Crystal record: AgTiSeTe (P3m1)

This crystal was derived from LiTiSeTe (P3m1; itself made from LiTiSe2 by substitution) by replacing Li by Ag.

Method
Structure relaxed by PBEsol in the program GPAW. Also run on that structure: MS2 (GPAW) and PBE (ABINIT). Relaxed separately: the machine-learned potential PET-OMat-S.

Computing times, on virtual CPUs of a shared server
Method | k-points | One run
PBEsol (GPAW) | 11×11×5 | 1.9 min on 2 CPUs
PBE (ABINIT) | 11×11×5 | not given
MS2 (GPAW) | 11×11×5 | 4.1 min on 4 CPUs
PET-OMat-S | n/a | under 1 s on 1 CPU
One run is the wall time to compute the 4-atom cell from scratch, at fixed geometry with those k-points, plus any analysis of its bands, orbitals and charges, which differs between methods.

A machine-learned potential finds that this structure, once disturbed, distorts and gains at least 37 meV per atom. The density of states is a broadened average over interpolated bands, and can be 20% or more from the value at the Fermi level itself. The Fermi velocity is from interpolated bands, which at times puts it 10 to 20% too low. The spins were started parallel, and another order may lie lower.

Structure
Trigonal, P3m1 (No. 156), with a = 3.812 Å, c = 6.729 Å
Ag 1a (0, 0, 0.484)
Ti 1a (0, 0, 0.023)
Se 1b (1/3, 2/3, 0.228)
Te 1c (2/3, 1/3, 0.766)

Stability
At 0 K, PET-OMat-S finds it unstable, with imaginary vibration in a supercell of 32 atoms (down to 57i cm⁻¹).

Properties
Formation energy (eV/atom): PBEsol gives −0.539, PET-OMat-S gives −0.543
Spin moment per atom (μB): PBEsol gives 0.16, MS2 gives 0.24, PBE gives 0.20
Volume per atom (Å³): PBEsol gives 21.17, PET-OMat-S gives 22.48
Bulk modulus (GPa): PET-OMat-S gives 63
Density of states at E_F (states/eV per atom): PBEsol gives 0.62, MS2 gives 0.35, PBE gives 0.49
Mean Fermi velocity (10⁵ m/s): PBEsol gives 2.3, MS2 gives 2.3, PBE gives 2.2

It has no band gap in PBEsol, and the states at the Fermi level are mainly Ti d.